FeNiGe2O6 (C2/c)

The starting structure is that of FeGeO3 (C2/c), with the Fe on one of its sites replaced by Ni.

Method
VASP relaxed the atoms and the lattice in PBE+U, with PBE PAW potentials (O, Fe_pv, Ni_pv, Ge_d), a 520 eV cutoff, Gaussian smearing of 0.05 eV, U = 5.3 eV on Fe d, U = 6.2 eV on Ni d and 4×4×5 k-points along the computed cell's own vectors. r2SCAN was run once at that geometry, with no U, from the same starting spins. The spins are collinear and spin–orbit coupling is left out, so no moment has an orbital part. An atom's moment is the part within a sphere round it, so the atoms' moments needn't add up to the cell's. In a test, such moments on V to Ni lay typically 0.2 to 0.4 μB from measured ordered moments. In a test, a search of spin orders like the one below ended with antiparallel spins for three in four known antiferromagnets, and with parallel ones for seven in eight ferromagnets.

Computing times, on virtual CPUs of a shared Intel Xeon server
Method | k-points | Work | Runs | Total CPU time
PBE+U (VASP) | 4×4×5 | 1 cell of 20 atoms, relaxed | 6 | 4.4 h
r2SCAN (VASP) | 4×4×5 | 1 cell of 20 atoms, fixed geometry | 1 | 2.1 h
A total includes any relaxation, mostly from another method's geometry, and further runs for band edges, spin states, other properties or references, whose cells and meshes can differ.

The PBE+U formation energy is against the pure elements, each relaxed by the same method but with no U on Fe or Ni. It includes the fitted corrections of Wang et al. (2021) that the Materials Project uses: −0.687 eV for each O, −2.256 eV for each Fe and −2.541 eV for each Ni. In a test on known compounds, such values lay typically 0.05 eV per atom from measured enthalpies, and over 0.18 in one case of ten. It doesn't show whether the crystal is stable against other compounds.

Results
Net spin moment of the 20-atom cell: PBE+U gives 4.00 μB, r2SCAN gives 4.03 μB
Formation energy: PBE+U gives −1.856 eV/atom
Volume: PBE+U gives 11.52 Å³ per atom

In PBE+U the state given has antiparallel spins that don't cancel, and a gap at the computed k-points. Its spins started with sizes of 5 μB on Fe and 3 μB on Ni. The crystal was first relaxed from a start with parallel spins, and two other patterns of signs were then tried at that geometry. The lower lay 2 meV per atom of Fe or Ni below the first state, so it was relaxed in its turn and is the one given. The first had parallel spins, with a net moment of 12.00 μB for this cell. So small a difference leaves the true order open. The relaxation kept the symmetry of the atoms and their starting spins. Any distortions of under 0.02 Å were then averaged out.

Structure
The crystal is monoclinic, C2/c (No. 15), with a = 9.839 Å, b = 9.129 Å, c = 5.257 Å, β = 102.6°. These and the sites are of the conventional cell, and the computed one has 20 atoms.

Element | Site | Position | Spin moment in PBE+U (μB) | Spin moment in r2SCAN (μB)
O | 8f | 0.1148, 0.0867, 0.6309 | −0.02 | −0.04
O | 8f | 0.1184, 0.2550, 0.1228 | −0.01 | 0.00
O | 8f | 0.1402, 0.5660, 0.0880 | 0.01 | 0.02
Fe | 4e | 0, 0.7301, 1/4 | 3.75 | 3.65
Ni | 4e | 0, 0.0916, 1/4 | −1.80 | −1.69
Ge | 8f | 0.2012, 0.4065, 0.2890 | 0.00 | 0.00